Relaxed structures: In2GaSbAs2

Films of In2GaSbAs2 with (11-20) faces were cut to different thicknesses. Each has the bulk's composition, and bare surfaces. Indices refer to the conventional cell of the ordered crystal (P3m1). The in-plane lattice was held at the bulk's, and all atoms relaxed.

The (11-20) surface of In2GaSbAs2 (P3m1), 4.4 Å film, relaxed in PBE (GPAW):
12
Lattice="10.7143 0 0 0 7.5773 0 0 0 15.192" pbc="T T F"
Sb 7.15 1.473 6.172
As 10.505 3.956 6.24
As 3.377 6.494 6.24
In 4.552 1.06 7.285
Ga 8.275 3.646 7.266
In 0.962 6.103 7.275
In 0.962 2.314 7.917
In 4.552 4.848 7.907
Ga 8.275 7.435 7.926
As 10.505 0.168 8.952
As 3.377 2.705 8.952
Sb 7.15 5.262 9.02

The (11-20) surface of In2GaSbAs2 (P3m1), 6.6 Å film, relaxed in PBE (GPAW):
18
Lattice="10.7143 0 0 0 7.5773 0 0 0 17.384" pbc="T T F"
Sb 7.308 1.241 6.227
As 10.662 3.748 6.269
As 3.519 6.287 6.255
In 4.536 1.073 6.897
Ga 8.296 3.616 6.933
In 0.958 6.12 6.899
As 10.523 0.171 8.692
Ga 7.987 0.277 8.692
In 0.672 2.737 8.692
As 3.383 2.705 8.692
In 4.222 5.289 8.692
Sb 7.121 5.268 8.692
In 4.536 1.073 10.487
Ga 8.296 3.616 10.451
In 0.958 6.12 10.485
As 10.662 3.748 11.115
As 3.519 6.287 11.129
Sb 7.308 1.241 11.157

The (11-20) surface of In2GaSbAs2 (P3m1), 8.8 Å film, relaxed in PBE (GPAW):
24
Lattice="10.7143 0 0 0 7.5773 0 0 0 19.576" pbc="T T F"
Sb 7.303 1.244 6.188
As 10.656 3.766 6.236
As 3.516 6.295 6.237
In 4.583 1.015 7.037
Ga 8.325 3.566 7.016
In 0.997 6.074 7.03
Ga 8.063 0.158 8.543
In 0.737 2.642 8.543
In 4.305 5.176 8.543
As 10.566 0.115 8.777
As 3.419 2.643 8.772
Sb 7.172 5.191 8.774
Sb 7.172 1.403 10.803
As 10.566 3.904 10.799
As 3.419 6.432 10.804
In 4.305 1.387 11.033
Ga 8.063 3.946 11.033
In 0.737 6.43 11.033
In 0.997 2.286 12.547
In 4.583 4.803 12.539
Ga 8.325 7.354 12.56
As 3.516 2.507 13.339
As 10.656 7.555 13.34
Sb 7.303 5.033 13.388
